Relaxed structures: MgTi2O4

In MgTi2O4, every Ti atom was replaced by V, Cr, Fe or Rh. Each began in the structure of MgTi2O4, and the atoms and the lattice relaxed within its symmetry.

MgTi2O4 (Fd-3m), spin-polarized, relaxed in PBEsol:
{"group": "Fd-3m", "origin": 2, "cell": {"a": 8.428}, "sites": [["Mg", "8b", 0.125, 0.125, 0.625], ["O", "32e", 0.0085, 0.0085, 0.2415], ["Ti", "16c", 0, 0, 0]]}

MgCr2O4 (Fd-3m), held on the lattice of MgTi2O4, spin-polarized, relaxed in PBEsol:
{"group": "Fd-3m", "origin": 2, "cell": {"a": 8.428}, "sites": [["Cr", "16c", 0, 0, 0], ["Mg", "8b", 0.125, 0.125, 0.625], ["O", "32e", 0.0127, 0.0127, 0.2373]]}
